Relaxed structures: Cu2ZnSiTe4

In Cu2ZnSiTe4, one Si atom in 5 was replaced by Be or Mo. All runs used one cell of 40 atoms, in which the atoms and the lattice relaxed.

Be substituting for Si in Cu2ZnSiTe4 (I-42m), 1 in 5, relaxed in r2SCAN:
{"group": "I-4", "cell": {"a": 13.325, "c": 11.833}, "sites": [["Be", "2b", 0, 0, 0.5], ["Cu", "2c", 0, 0.5, 0.25], ["Cu", "2d", 0, 0.5, 0.75], ["Cu", "8g", 0.0968, 0.2003, 0.2522], ["Cu", "8g", 0.1025, 0.1972, 0.7478], ["Si", "8g", 0.1001, 0.7005, 0.9996], ["Te", "8g", 0.046, 0.3487, 0.1287], ["Te", "8g", 0.0465, 0.8597, 0.3757], ["Te", "8g", 0.0511, 0.8459, 0.8683], ["Te", "8g", 0.0549, 0.3508, 0.63], ["Te", "8g", 0.2464, 0.748, 0.1294], ["Zn", "2a", 0, 0, 0], ["Zn", "8g", 0.0982, 0.7049, 0.4955]]}

Be substituting for Si in Cu2ZnSiTe4 (I-42m), 1 in 5, relaxed in PBEsol:
{"group": "I-4", "cell": {"a": 13.228, "c": 11.713}, "sites": [["Be", "2b", 0, 0, 0.5], ["Cu", "2c", 0, 0.5, 0.25], ["Cu", "2d", 0, 0.5, 0.75], ["Cu", "8g", 0.0968, 0.2002, 0.2521], ["Cu", "8g", 0.1025, 0.1972, 0.7478], ["Si", "8g", 0.1001, 0.7006, 0.9996], ["Te", "8g", 0.0464, 0.8602, 0.3755], ["Te", "8g", 0.0469, 0.3489, 0.13], ["Te", "8g", 0.0508, 0.8467, 0.8669], ["Te", "8g", 0.0541, 0.3505, 0.6311], ["Te", "8g", 0.2472, 0.7482, 0.1308], ["Zn", "2a", 0, 0, 0], ["Zn", "8g", 0.0984, 0.7048, 0.4958]]}

Be substituting for Si in Cu2ZnSiTe4 (I-42m), 1 in 5, relaxed in r2SCAN+rVV10:
{"group": "I-4", "cell": {"a": 13.259, "c": 11.769}, "sites": [["Be", "2b", 0, 0, 0.5], ["Cu", "2c", 0, 0.5, 0.25], ["Cu", "2d", 0, 0.5, 0.75], ["Cu", "8g", 0.0968, 0.2003, 0.2521], ["Cu", "8g", 0.1025, 0.1972, 0.7479], ["Si", "8g", 0.1002, 0.7006, 0.9996], ["Te", "8g", 0.0463, 0.3488, 0.1289], ["Te", "8g", 0.0465, 0.8598, 0.3756], ["Te", "8g", 0.0511, 0.8462, 0.8681], ["Te", "8g", 0.0545, 0.3507, 0.6302], ["Te", "8g", 0.2468, 0.7481, 0.1297], ["Zn", "2a", 0, 0, 0], ["Zn", "8g", 0.0982, 0.7048, 0.4956]]}

Mo substituting for Si in Cu2ZnSiTe4 (I-42m), 1 in 5, spin-polarized, relaxed in r2SCAN:
{"group": "I-4", "cell": {"a": 13.396, "c": 11.915}, "sites": [["Cu", "2c", 0, 0.5, 0.25], ["Cu", "2d", 0, 0.5, 0.75], ["Cu", "8g", 0.0992, 0.2019, 0.248], ["Cu", "8g", 0.1022, 0.2015, 0.753], ["Mo", "2b", 0, 0, 0.5], ["Si", "8g", 0.1011, 0.7006, 0.9987], ["Te", "8g", 0.0433, 0.349, 0.128], ["Te", "8g", 0.0504, 0.8505, 0.3676], ["Te", "8g", 0.0516, 0.8455, 0.8698], ["Te", "8g", 0.0553, 0.3512, 0.6303], ["Te", "8g", 0.2468, 0.253, 0.3722], ["Zn", "2a", 0, 0, 0], ["Zn", "8g", 0.0991, 0.6981, 0.4987]]}

Mo substituting for Si in Cu2ZnSiTe4 (I-42m), 1 in 5, spin-polarized, relaxed in PBEsol:
{"group": "I-4", "cell": {"a": 13.299, "c": 11.785}, "sites": [["Cu", "2c", 0, 0.5, 0.25], ["Cu", "2d", 0, 0.5, 0.75], ["Cu", "8g", 0.0989, 0.2017, 0.2482], ["Cu", "8g", 0.1023, 0.2015, 0.7531], ["Mo", "2b", 0, 0, 0.5], ["Si", "8g", 0.101, 0.7007, 0.9986], ["Te", "8g", 0.0442, 0.3492, 0.1294], ["Te", "8g", 0.0504, 0.8513, 0.3675], ["Te", "8g", 0.0513, 0.8464, 0.8684], ["Te", "8g", 0.0546, 0.3509, 0.6315], ["Te", "8g", 0.2468, 0.2523, 0.3709], ["Zn", "2a", 0, 0, 0], ["Zn", "8g", 0.0991, 0.6983, 0.4986]]}

Mo substituting for Si in Cu2ZnSiTe4 (I-42m), 1 in 5, spin-polarized, relaxed in r2SCAN+rVV10:
{"group": "I-4", "cell": {"a": 13.327, "c": 11.85}, "sites": [["Cu", "2c", 0, 0.5, 0.25], ["Cu", "2d", 0, 0.5, 0.75], ["Cu", "8g", 0.0993, 0.2019, 0.2479], ["Cu", "8g", 0.1022, 0.2016, 0.7532], ["Mo", "2b", 0, 0, 0.5], ["Si", "8g", 0.1012, 0.7006, 0.9987], ["Te", "8g", 0.0436, 0.3491, 0.1282], ["Te", "8g", 0.0505, 0.8503, 0.3672], ["Te", "8g", 0.0515, 0.8459, 0.8695], ["Te", "8g", 0.0551, 0.3511, 0.6306], ["Te", "8g", 0.2468, 0.2526, 0.372], ["Zn", "2a", 0, 0, 0], ["Zn", "8g", 0.0989, 0.6981, 0.4987]]}
